Relaxed structures: ZnS

A uniaxial stress strained ZnS along [0001]. Positive strain is tensile. The atoms and the rest of the lattice relaxed, so that the only stress is the imposed one.

ZnS (P63mc), -0.75% uniaxial strain along [0001], relaxed in PBEsol (VASP):
{"group": "P6_3mc", "cell": {"a": 3.795, "c": 49.143}, "sites": [["S", "2a", 0, 0, 0.1096], ["S", "2a", 0, 0, 0.297], ["S", "2a", 0, 0, 0.4844], ["S", "2b", "1/3", "2/3", 0.172], ["S", "2b", "1/3", "2/3", 0.3594], ["S", "2b", "1/3", "2/3", 0.5471], ["S", "2b", "1/3", "2/3", 0.7345], ["S", "2b", "1/3", "2/3", 0.9219], ["Zn", "2a", 0, 0, 0.0625], ["Zn", "2a", 0, 0, 0.2499], ["Zn", "2a", 0, 0, 0.4373], ["Zn", "2b", "1/3", "2/3", 0.1249], ["Zn", "2b", "1/3", "2/3", 0.3124], ["Zn", "2b", "1/3", "2/3", 0.4999], ["Zn", "2b", "1/3", "2/3", 0.6874], ["Zn", "2b", "1/3", "2/3", 0.8748]]}

ZnS (P63mc), +1.5% uniaxial strain along [0001], other dimensions held, relaxed in PBEsol (VASP):
{"group": "P6_3mc", "cell": {"a": 3.788, "c": 50.257}, "sites": [["S", "2a", 0, 0, 0.1093], ["S", "2a", 0, 0, 0.2967], ["S", "2a", 0, 0, 0.4841], ["S", "2b", "1/3", "2/3", 0.1717], ["S", "2b", "1/3", "2/3", 0.3592], ["S", "2b", "1/3", "2/3", 0.5468], ["S", "2b", "1/3", "2/3", 0.7342], ["S", "2b", "1/3", "2/3", 0.9217], ["Zn", "2a", 0, 0, 0.0627], ["Zn", "2a", 0, 0, 0.2502], ["Zn", "2a", 0, 0, 0.4376], ["Zn", "2b", "1/3", "2/3", 0.1252], ["Zn", "2b", "1/3", "2/3", 0.3127], ["Zn", "2b", "1/3", "2/3", 0.5001], ["Zn", "2b", "1/3", "2/3", 0.6877], ["Zn", "2b", "1/3", "2/3", 0.8751]]}
